Relaxed structures: HgZnSSe

Biaxial strain was applied to HgZnSSe in the (0001) plane. Positive strain is tensile. Indices refer to the conventional cell of the ordered crystal (P3m1). The atoms and the rest of the lattice relaxed, so that the only stress is the imposed one.

HgZnSSe (P3m1), -1.5% biaxial strain in the (0001) plane, relaxed in PBE (VASP):
{"group": "P3m1", "cell": {"a": 4.058, "c": 27.733}, "sites": [["Hg", "1a", 0, 0, 0.8803], ["Hg", "1b", "1/3", "2/3", 0.2597], ["Hg", "1c", "2/3", "1/3", 0.1188], ["Hg", "1c", "2/3", "1/3", 0.6298], ["S", "1a", 0, 0, 0.471], ["S", "1a", 0, 0, 0.972], ["S", "1b", "1/3", "2/3", 0.0813], ["S", "1c", "2/3", "1/3", 0.7216], ["Se", "1b", "1/3", "2/3", 0.3553], ["Se", "1b", "1/3", "2/3", 0.585], ["Se", "1b", "1/3", "2/3", 0.8353], ["Se", "1c", "2/3", "1/3", 0.2147], ["Zn", "1a", 0, 0, 0.3861], ["Zn", "1b", "1/3", "2/3", 0.496], ["Zn", "1b", "1/3", "2/3", 0.7462], ["Zn", "1b", "1/3", "2/3", 0.9969]]}

HgZnSSe (P3m1), -3% biaxial strain in the (0001) plane, relaxed in PBE (VASP):
{"group": "P3m1", "cell": {"a": 3.996, "c": 28.033}, "sites": [["Hg", "1a", 0, 0, 0.8811], ["Hg", "1b", "1/3", "2/3", 0.2607], ["Hg", "1c", "2/3", "1/3", 0.1198], ["Hg", "1c", "2/3", "1/3", 0.6307], ["S", "1a", 0, 0, 0.4704], ["S", "1a", 0, 0, 0.9713], ["S", "1b", "1/3", "2/3", 0.0804], ["S", "1c", "2/3", "1/3", 0.7211], ["Se", "1b", "1/3", "2/3", 0.3549], ["Se", "1b", "1/3", "2/3", 0.5843], ["Se", "1b", "1/3", "2/3", 0.8345], ["Se", "1c", "2/3", "1/3", 0.2141], ["Zn", "1a", 0, 0, 0.3866], ["Zn", "1b", "1/3", "2/3", 0.4964], ["Zn", "1b", "1/3", "2/3", 0.7466], ["Zn", "1b", "1/3", "2/3", 0.9972]]}

HgZnSSe (P3m1), -4.5% biaxial strain in the (0001) plane, relaxed in PBE (VASP):
{"group": "P3m1", "cell": {"a": 3.934, "c": 28.341}, "sites": [["Hg", "1a", 0, 0, 0.8819], ["Hg", "1b", "1/3", "2/3", 0.2617], ["Hg", "1c", "2/3", "1/3", 0.1208], ["Hg", "1c", "2/3", "1/3", 0.6314], ["S", "1a", 0, 0, 0.4698], ["S", "1a", 0, 0, 0.9707], ["S", "1b", "1/3", "2/3", 0.0796], ["S", "1c", "2/3", "1/3", 0.7204], ["Se", "1b", "1/3", "2/3", 0.3544], ["Se", "1b", "1/3", "2/3", 0.5835], ["Se", "1b", "1/3", "2/3", 0.8337], ["Se", "1c", "2/3", "1/3", 0.2136], ["Zn", "1a", 0, 0, 0.3871], ["Zn", "1b", "1/3", "2/3", 0.4967], ["Zn", "1b", "1/3", "2/3", 0.747], ["Zn", "1b", "1/3", "2/3", 0.9976]]}

HgZnSSe (P3m1), -4.5% biaxial strain in the (0001) plane, other dimensions held, relaxed in PBE (VASP):
{"group": "P3m1", "cell": {"a": 3.934, "c": 27.434}, "sites": [["Hg", "1a", 0, 0, 0.8813], ["Hg", "1b", "1/3", "2/3", 0.2613], ["Hg", "1c", "2/3", "1/3", 0.1198], ["Hg", "1c", "2/3", "1/3", 0.631], ["S", "1a", 0, 0, 0.4709], ["S", "1a", 0, 0, 0.9716], ["S", "1b", "1/3", "2/3", 0.0801], ["S", "1c", "2/3", "1/3", 0.7215], ["Se", "1b", "1/3", "2/3", 0.3554], ["Se", "1b", "1/3", "2/3", 0.5839], ["Se", "1b", "1/3", "2/3", 0.834], ["Se", "1c", "2/3", "1/3", 0.2141], ["Zn", "1a", 0, 0, 0.3868], ["Zn", "1b", "1/3", "2/3", 0.4959], ["Zn", "1b", "1/3", "2/3", 0.746], ["Zn", "1b", "1/3", "2/3", 0.9965]]}
